Crystal record: Mo12Sn3Pb (Fm-3)

This crystal was built from Mo3Sn (Pm-3n) by replacing 25% of the Sn by Pb in an ordered pattern.

Method
The geometry is from r2SCAN (VASP, 450 eV cutoff) under symmetry constraints. Values from PBEsol (Quantum ESPRESSO) and the machine-learned potential PET-OMat-S follow a separate relaxation.

Computing times, on virtual CPUs of a shared AMD EPYC server
Method | k-points | One run
r2SCAN (VASP) | 6×6×6 | not given
r2SCAN (GPAW) | 6×6×6 | 21 min on 8 CPUs
PBEsol (Quantum ESPRESSO) | 6×6×6 | not given
PET-OMat-S | n/a | under 1 s on 1 CPU
PBEsol+DMFT (w2dynamics) | 6×6×6 | not given
One run is the wall time to compute the 16-atom cell from scratch, at fixed geometry with those k-points, plus any analysis of its bands, orbitals and charges, which differs between methods. DMFT's k-points and times are for primitive cells, which can have fewer atoms, and one run covers its bands and all the iterations of its loop.

The density of states is a broadened average over interpolated bands, and can be 20% or more from the value at the Fermi level itself.

Properties
Method | Formation energy (eV/atom) | Volume per atom (Å³) | Bulk modulus (GPa) | Density of states within 0.4 eV of E_F (states/eV per atom)
r2SCAN | 0.147 | 16.71 | n/a | 0.56
PBEsol | 0.105 | 16.34 | n/a | 0.58
PET-OMat-S | 0.170 | 16.81 | 203 | n/a

It has no band gap in r2SCAN, and the states at the Fermi level are mainly Mo d. Dynamical mean-field theory (PBEsol+DMFT in w2dynamics; U = 3.2 eV and J = 0.53 eV on Mo d) describes the paramagnet at 600 K. Such results depend on U and J. The paramagnet is a Fermi liquid. It has a mass enhancement of 1.1 and no large unscreened d moment.

Stability
At 0 K, PET-OMat-S finds no imaginary vibration at the zone centre. In r2SCAN it is unstable against its elements.

Structure
Cubic, Fm-3 (No. 202), with a = 10.227 Å
Mo 48h (0, 0.1260, 0.2520)
Pb 4a (0, 0, 0)
Sn 4b (0, 0, 1/2), 8c (1/4, 1/4, 1/4)